Trigonal Pd2Cd3 from first principles

Pd2Cd3 was built from Pd2In3 (P-3m1) by replacing In by Cd.

We optimised the atoms and lattice with plane-wave PBEsol in VASP, keeping the symmetry. For comparison we relaxed it with the machine-learned potential PET-OMAD-S and LDA (Quantum ESPRESSO).

Computing times, on virtual CPUs of a shared Intel Xeon server
Method | k-points | One run
PBEsol (VASP) | 10×10×7 | not given
LDA (Quantum ESPRESSO) | 10×10×7 | 95 s on 4 CPUs
MS2 (VASP) | 10×10×7 | not given
PET-OMAD-S | n/a | under 1 s on 1 CPU
One run is the wall time to compute the 5-atom cell from scratch, at fixed geometry with those k-points, plus any analysis of its bands, orbitals and charges, which differs between methods.

The thermal expansion is from quasi-harmonic theory to first order, for the perfect crystal. Against 85 measured crystals, PBEsol's mean coefficient was typically 8% off in insulators and 12% in metals, mostly too low, and one time in ten a quarter off or more. The phonons were computed in supercells, with k-meshes of their own and a smearing of 0.3 eV. The learned potential's expansion is only a rough guide: typically 10% off PBEsol's, and at times a third or more. A metal's electrons add a small part, which the learned potential leaves out. The heat capacity is that of harmonic phonons and any free electrons at the static lattice, with the work of expansion. Against 97 measured crystals, PBEsol's heat capacity was typically 1.5% off, and one time in ten 5% or more.

The crystal is trigonal, P-3m1 (No. 164), with a = 4.504 Å, c = 5.476 Å. Its sites are Pd 2d (1/3, 2/3, 0.147); Cd 1a (0, 0, 0), 2d (2/3, 1/3, 0.355).

At 0 K, PBEsol finds no imaginary vibration at the zone centre.

Property | PBEsol | PET-OMAD-S | LDA
Formation energy (eV/atom) | −0.273 | −0.295 | −0.287
Volume per atom (Å³) | 19.24 | 19.18 | 18.35
Mean linear thermal expansion coefficient at 300 K (10⁻⁶/K) | 13.7 | 16.8 | n/a
Heat capacity at constant pressure at 300 K (J/(K·mol of atoms)) | 25.1 | 25.1 | n/a

It has no band gap in PBEsol.